Relaxed structures: Sb2Se2Te

In strained Sb2Se2Te, one Sb atom in 14 was replaced by Ge or Sn. All runs used one cell of 35 atoms, in which the atoms and the lattice normal to the strained plane relaxed.

Sb2Se2Te (R-3m), under +3% of biaxial strain in the (0001) plane (on the ordered crystal's own axes), relaxed in PBE+D3(BJ) (VASP):
{"group": "R-3m", "cell": {"a": 4.232, "c": 27.964}, "sites": [["Sb", "6c", 0, 0, 0.4049], ["Se", "6c", 0, 0, 0.2098], ["Te", "3a", 0, 0, 0]]}

Ge substituting for Sb in Sb2Se2Te (R-3m), under +3% of biaxial strain in the (0001) plane (on the ordered crystal's own axes), 1 in 14, relaxed in PBE+D3(BJ) (VASP):
{"group": "R3", "cell": {"a": 11.197, "c": 27.777}, "sites": [["Ge", "3a", 0, 0, 0.5548], ["Sb", "3a", 0, 0, 0.7388], ["Sb", "9b", 0.045, 0.2385, 0.4027], ["Sb", "9b", 0.0532, 0.2413, 0.2142], ["Sb", "9b", 0.1344, 0.7074, 0.739], ["Sb", "9b", 0.142, 0.7157, 0.5481], ["Se", "3a", 0, 0, 0.3506], ["Se", "3a", 0, 0, 0.9341], ["Se", "9b", 0.0463, 0.2324, 0.6002], ["Se", "9b", 0.0503, 0.2416, 0.0183], ["Se", "9b", 0.1416, 0.7123, 0.9331], ["Se", "9b", 0.1439, 0.7173, 0.3523], ["Te", "3a", 0, 0, 0.1427], ["Te", "9b", 0.048, 0.2378, 0.8092], ["Te", "9b", 0.1424, 0.7143, 0.1425]]}

Sn substituting for Sb in Sb2Se2Te (R-3m), under +3% of biaxial strain in the (0001) plane (on the ordered crystal's own axes), 1 in 14, relaxed in PBE+D3(BJ) (VASP):
{"group": "R3", "cell": {"a": 11.197, "c": 27.807}, "sites": [["Sb", "3a", 0, 0, 0.7378], ["Sb", "9b", 0.0471, 0.2376, 0.2147], ["Sb", "9b", 0.0475, 0.238, 0.404], ["Sb", "9b", 0.14, 0.7115, 0.7379], ["Sb", "9b", 0.1444, 0.7164, 0.5481], ["Se", "3a", 0, 0, 0.3514], ["Se", "3a", 0, 0, 0.9344], ["Se", "9b", 0.0485, 0.2423, 0.601], ["Se", "9b", 0.0493, 0.2384, 0.0185], ["Se", "9b", 0.1423, 0.713, 0.9335], ["Se", "9b", 0.1432, 0.7158, 0.352], ["Sn", "3a", 0, 0, 0.55], ["Te", "3a", 0, 0, 0.1423], ["Te", "9b", 0.0471, 0.2377, 0.8091], ["Te", "9b", 0.1422, 0.7148, 0.1425]]}
